Relaxed structures: TaAu5

One point defect at a time was put into TaAu5: Au vacancy (site 2 of 5); Au vacancy (site 3 of 5). The perfect cell has 36 atoms. Its lattice was held, and the atoms relaxed.

A neutral Au vacancy (site 2 of 5) in TaAu5 (Amm2), 36-atom cell, relaxed in r2SCAN:
{"group": "Imm2", "cell": {"a": 8.495, "b": 9.652, "c": 15.32}, "sites": [["Au", "2a", 0, 0, 0.3371], ["Au", "2b", 0, 0.5, 0.3357], ["Au", "2b", 0, 0.5, 0.6608], ["Au", "4c", 0.1662, 0.5, 0.8373], ["Au", "4c", 0.1667, 0, 0.8354], ["Au", "4c", 0.1682, 0, 0.1614], ["Au", "4c", 0.1781, 0.5, 0.1634], ["Au", "4d", 0, 0.2442, 0.7684], ["Au", "4d", 0, 0.2503, 0.4408], ["Au", "4d", 0, 0.252, 0.1043], ["Au", "8e", 0.163, 0.24, 0.6049], ["Au", "8e", 0.1662, 0.249, 0.94], ["Au", "8e", 0.1672, 0.2494, 0.2698], ["Ta", "2a", 0, 0, 0.001], ["Ta", "2b", 0, 0.5, 0.0027], ["Ta", "4c", 0.1665, 0.5, 0.4996], ["Ta", "4c", 0.1696, 0, 0.5006]]}

A neutral Au vacancy (site 2 of 5) in TaAu5 (Amm2), 36-atom cell, relaxed in PBEsol:
{"group": "Imm2", "cell": {"a": 8.449, "b": 9.564, "c": 15.151}, "sites": [["Au", "2a", 0, 0, 0.3351], ["Au", "2a", 0, 0, 0.6624], ["Au", "2b", 0, 0.5, 0.3361], ["Au", "4c", 0.1663, 0, 0.8364], ["Au", "4c", 0.1666, 0.5, 0.8343], ["Au", "4c", 0.1678, 0.5, 0.1624], ["Au", "4c", 0.1769, 0, 0.1637], ["Au", "4d", 0, 0.2482, 0.1044], ["Au", "4d", 0, 0.2501, 0.4406], ["Au", "4d", 0, 0.2556, 0.7689], ["Au", "8e", 0.1637, 0.2582, 0.6051], ["Au", "8e", 0.1662, 0.2509, 0.9395], ["Au", "8e", 0.1671, 0.2502, 0.2703], ["Ta", "2a", 0, 0, 0.0018], ["Ta", "2b", 0, 0.5, 0.0005], ["Ta", "4c", 0.1666, 0, 0.4998], ["Ta", "4c", 0.1688, 0.5, 0.5009]]}

A neutral Au vacancy (site 3 of 5) in TaAu5 (Amm2), 36-atom cell, relaxed in r2SCAN:
{"group": "Imm2", "cell": {"a": 8.495, "b": 9.652, "c": 15.32}, "sites": [["Au", "2a", 0, 0, 0.1001], ["Au", "2a", 0, 0, 0.4388], ["Au", "2a", 0, 0, 0.7762], ["Au", "2b", 0, 0.5, 0.1057], ["Au", "2b", 0, 0.5, 0.7715], ["Au", "4c", 0.1622, 0.5, 0.2792], ["Au", "4c", 0.164, 0.5, 0.6003], ["Au", "4c", 0.1653, 0.5, 0.9374], ["Au", "4c", 0.1656, 0, 0.2742], ["Au", "4c", 0.1673, 0, 0.6044], ["Au", "4c", 0.1789, 0, 0.9373], ["Au", "4d", 0, 0.2483, 0.9956], ["Au", "4d", 0, 0.2489, 0.6698], ["Au", "8e", 0.1634, 0.2553, 0.4936], ["Au", "8e", 0.1673, 0.2489, 0.1697], ["Ta", "4d", 0, 0.2513, 0.3329], ["Ta", "8e", 0.1672, 0.2497, 0.8343]]}

A neutral Au vacancy (site 3 of 5) in TaAu5 (Amm2), 36-atom cell, relaxed in PBEsol:
{"group": "Imm2", "cell": {"a": 8.449, "b": 9.564, "c": 15.151}, "sites": [["Au", "2a", 0, 0, 0.1089], ["Au", "2a", 0, 0, 0.4345], ["Au", "2a", 0, 0, 0.7724], ["Au", "2b", 0, 0.5, 0.1045], ["Au", "2b", 0, 0.5, 0.439], ["Au", "4c", 0.1628, 0.5, 0.6112], ["Au", "4c", 0.1644, 0.5, 0.9343], ["Au", "4c", 0.1653, 0.5, 0.2708], ["Au", "4c", 0.1655, 0, 0.6073], ["Au", "4c", 0.1673, 0, 0.9381], ["Au", "4c", 0.1782, 0, 0.2706], ["Au", "4d", 0, 0.2482, 0.3296], ["Au", "4d", 0, 0.249, 0.0021], ["Au", "8e", 0.1639, 0.2546, 0.8281], ["Au", "8e", 0.1672, 0.2489, 0.5022], ["Ta", "4d", 0, 0.2519, 0.6668], ["Ta", "8e", 0.1673, 0.2497, 0.1673]]}
